Relaxed structures: GeSi2C2Sn

In GeSi2C2Sn, one Si atom in 10 was replaced by B, Ga or Sb. All runs used one cell of 30 atoms, in which the atoms and the lattice relaxed.

GeSi2C2Sn (Cm), relaxed in PBEsol:
{"group": "Cm", "cell": {"a": 5.859, "b": 11.428, "c": 3.111, "beta": 122.02}, "sites": [["C", "4b", 0.4884, 0.3012, 0.9887], ["Ge", "2a", 0.0896, 0.5, 0.0886], ["Si", "4b", 0.278, 0.3015, 0.2786], ["Sn", "2a", 0.1277, 0, 0.1267]]}

B substituting for Si in GeSi2C2Sn (Cm), 1 in 10, relaxed in PBEsol:
30
Lattice="-4.6267 5.5298 -2.3381 4.5782 5.6468 2.7001 6.1728 -0.1807 -5.1034" pbc="T T T"
Ge 3.348 5.481 -5.563
Ge 0.277 5.355 -5.256
C 6.157 2.264 -4.871
C 6.146 8.732 -4.707
Si 7.758 2.379 -3.951
Si 4.618 2.052 -3.846
Si 7.705 8.748 -3.704
Si 4.6 8.823 -3.652
Sn -1.582 5.404 -3.202
Sn 7.509 5.521 -3.216
Sn 4.493 5.416 -2.969
Sn 1.624 5.41 -2.92
C 7.65 3.36 -2.351
C 1.672 3.058 -2.31
C 4.445 3.075 -2.309
C 7.663 7.603 -2.223
C 1.503 7.723 -2.17
C 4.563 7.681 -2.193
B 3.061 2.974 -1.516
Si 6.06 3.226 -1.353
Si 0.058 3.282 -1.38
Si 3.038 7.729 -1.156
Si -0.081 7.997 -1.217
Si 6.119 7.656 -1.147
Ge -0.217 5.651 -0.519
Ge 5.857 5.411 -0.275
Ge 3.212 5.292 -0.106
C 3.071 3.101 0.081
C 3.062 8.837 0.315
Sn 4.603 5.706 2.259

Ga substituting for Si in GeSi2C2Sn (Cm), 1 in 10, relaxed in PBEsol:
30
Lattice="-4.7091 5.6353 -2.5123 4.7038 5.6259 2.5008 6.2813 0.0022 -5.0244" pbc="T T T"
Ge 0.137 5.653 -5.508
Ge 2.883 5.637 -5.425
C 6.284 2.239 -5.001
C 3.144 2.289 -4.953
C 3.16 8.999 -4.96
C 6.267 9.016 -4.977
Si 7.828 2.191 -3.906
Si 4.737 2.308 -3.932
Si 4.716 8.984 -3.919
Si 7.82 9.067 -3.927
Sn -1.472 5.634 -3.265
Sn 4.699 5.627 -3.342
Sn 1.551 5.615 -3.064
Sn 7.914 5.64 -3.018
C 1.478 3.405 -2.516
C 4.799 3.503 -2.518
C 4.691 7.79 -2.471
C 1.553 7.9 -2.464
C -1.59 3.495 -2.449
C -1.569 7.69 -2.36
Ga 3.142 3.32 -1.401
Si -0.005 3.421 -1.41
Si 6.299 3.429 -1.412
Si 0.012 7.82 -1.374
Si 3.117 7.881 -1.394
Si 6.262 7.856 -1.419
Ge 2.955 5.65 -0.456
Ge 0.238 5.626 -0.353
Ge 6.322 5.642 -0.375
Sn 4.616 5.626 1.753

Sb substituting for Si in GeSi2C2Sn (Cm), 1 in 10, relaxed in PBEsol:
30
Lattice="-4.7114 5.8234 -2.5322 4.6958 5.7867 2.4769 6.2842 0.0155 -5.0327" pbc="T T T"
Ge 0.134 5.838 -5.642
Ge 2.833 5.796 -5.496
C 6.287 2.336 -5.025
C 3.147 2.405 -4.981
C 3.16 9.224 -5.006
C 6.261 9.257 -5.019
Si 4.729 2.355 -3.989
Si 4.713 9.26 -3.987
Si 7.803 9.345 -3.966
Si 7.793 2.202 -3.886
Sn -1.467 5.765 -3.332
Sn 4.663 5.856 -3.321
Sn 1.552 5.84 -3.085
Sn 7.862 5.785 -2.991
C 4.84 3.527 -2.556
C 1.457 3.483 -2.533
C 1.546 8.206 -2.48
C 4.692 8.154 -2.495
C -1.591 3.614 -2.448
C -1.571 7.819 -2.332
Si 6.266 8.111 -1.485
Si 3.123 8.258 -1.476
Si -0.022 3.524 -1.401
Si 6.331 3.502 -1.431
Si 0.042 8.027 -1.363
Sb 3.155 3.524 -1.292
Ge 6.288 5.811 -0.504
Ge 2.943 6.029 -0.454
Ge 0.267 5.782 -0.397
Sn 4.649 5.769 1.76
